Relaxed structures: ZrNb2Al

In ZrNb2Al, one Al atom in 8 was replaced by In or Sn. All runs used one cell of 32 atoms, in which the atoms and the lattice relaxed.

ZrNb2Al (P4/mmm), relaxed in r2SCAN+SOC:
{"group": "P4/mmm", "cell": {"a": 4.02, "c": 4.611}, "sites": [["Al", "1c", 0.5, 0.5, 0], ["Nb", "2e", 0, 0.5, 0.5], ["Zr", "1a", 0, 0, 0]]}

ZrNb2Al (P4/mmm), relaxed in HSE06:
{"group": "P4/mmm", "cell": {"a": 4.005, "c": 4.606}, "sites": [["Al", "1c", 0.5, 0.5, 0], ["Nb", "2e", 0, 0.5, 0.5], ["Zr", "1a", 0, 0, 0]]}

In substituting for Al in ZrNb2Al (P4/mmm), 1 in 8, relaxed in r2SCAN:
{"group": "I4/mmm", "cell": {"a": 11.413, "c": 9.226}, "sites": [["Al", "2b", 0, 0, 0.5], ["Al", "4c", 0, 0.5, 0], ["Al", "8h", 0.2496, 0.2496, 0], ["In", "2a", 0, 0, 0], ["Nb", "16k", 0.1244, 0.3756, 0.25], ["Nb", "16m", 0.1274, 0.1274, 0.2526], ["Zr", "8i", 0, 0.2538, 0], ["Zr", "8j", 0, 0.2499, 0.5]]}

In substituting for Al in ZrNb2Al (P4/mmm), 1 in 8, relaxed in PBEsol:
{"group": "I4/mmm", "cell": {"a": 11.335, "c": 9.094}, "sites": [["Al", "2b", 0, 0, 0.5], ["Al", "4c", 0, 0.5, 0], ["Al", "8h", 0.2496, 0.2496, 0], ["In", "2a", 0, 0, 0], ["Nb", "16k", 0.1246, 0.3754, 0.25], ["Nb", "16m", 0.1271, 0.1271, 0.2527], ["Zr", "8i", 0, 0.2538, 0], ["Zr", "8j", 0, 0.25, 0.5]]}

In substituting for Al in ZrNb2Al (P4/mmm), 1 in 8, relaxed in r2SCAN+SOC:
{"group": "I4/mmm", "cell": {"a": 11.41, "c": 9.231}, "sites": [["Al", "2b", 0, 0, 0.5], ["Al", "4c", 0, 0.5, 0], ["Al", "8h", 0.2496, 0.2496, 0], ["In", "2a", 0, 0, 0], ["Nb", "16k", 0.1243, 0.3757, 0.25], ["Nb", "16m", 0.1275, 0.1275, 0.2525], ["Zr", "8i", 0, 0.2538, 0], ["Zr", "8j", 0, 0.2499, 0.5]]}

In substituting for Al in ZrNb2Al (P4/mmm), 1 in 8, relaxed in HSE06:
{"group": "I4/mmm", "cell": {"a": 11.362, "c": 9.23}, "sites": [["Al", "2b", 0, 0, 0.5], ["Al", "4c", 0, 0.5, 0], ["Al", "8h", 0.2498, 0.2498, 0], ["In", "2a", 0, 0, 0], ["Nb", "16k", 0.1242, 0.3758, 0.25], ["Nb", "16m", 0.1276, 0.1276, 0.2523], ["Zr", "8i", 0, 0.2538, 0], ["Zr", "8j", 0, 0.2495, 0.5]]}

Sn substituting for Al in ZrNb2Al (P4/mmm), 1 in 8, relaxed in r2SCAN:
{"group": "I4/mmm", "cell": {"a": 11.403, "c": 9.246}, "sites": [["Al", "2b", 0, 0, 0.5], ["Al", "4c", 0, 0.5, 0], ["Al", "8h", 0.2496, 0.2496, 0.5], ["Nb", "16k", 0.1246, 0.3754, 0.25], ["Nb", "16m", 0.1272, 0.1272, 0.2517], ["Sn", "2a", 0, 0, 0], ["Zr", "8i", 0, 0.2533, 0], ["Zr", "8j", 0, 0.2497, 0.5]]}

Sn substituting for Al in ZrNb2Al (P4/mmm), 1 in 8, relaxed in PBEsol:
{"group": "I4/mmm", "cell": {"a": 11.319, "c": 9.126}, "sites": [["Al", "2b", 0, 0, 0.5], ["Al", "4c", 0, 0.5, 0], ["Al", "8h", 0.2497, 0.2497, 0.5], ["Nb", "16k", 0.1247, 0.3753, 0.25], ["Nb", "16m", 0.1269, 0.1269, 0.2519], ["Sn", "2a", 0, 0, 0], ["Zr", "8i", 0, 0.2533, 0], ["Zr", "8j", 0, 0.2498, 0.5]]}

Sn substituting for Al in ZrNb2Al (P4/mmm), 1 in 8, relaxed in r2SCAN+SOC:
{"group": "I4/mmm", "cell": {"a": 11.4, "c": 9.251}, "sites": [["Al", "2b", 0, 0, 0.5], ["Al", "4c", 0, 0.5, 0], ["Al", "8h", 0.2496, 0.2496, 0.5], ["Nb", "16k", 0.1244, 0.3756, 0.25], ["Nb", "16m", 0.1273, 0.1273, 0.2515], ["Sn", "2a", 0, 0, 0], ["Zr", "8i", 0, 0.2533, 0], ["Zr", "8j", 0, 0.2496, 0.5]]}

Sn substituting for Al in ZrNb2Al (P4/mmm), 1 in 8, relaxed in HSE06:
{"group": "I4/mmm", "cell": {"a": 11.355, "c": 9.24}, "sites": [["Al", "2b", 0, 0, 0.5], ["Al", "4c", 0, 0.5, 0], ["Al", "8h", 0.2495, 0.2495, 0.5], ["Nb", "16k", 0.1243, 0.3757, 0.25], ["Nb", "16m", 0.1275, 0.1275, 0.2515], ["Sn", "2a", 0, 0, 0], ["Zr", "8i", 0, 0.2531, 0], ["Zr", "8j", 0, 0.2492, 0.5]]}
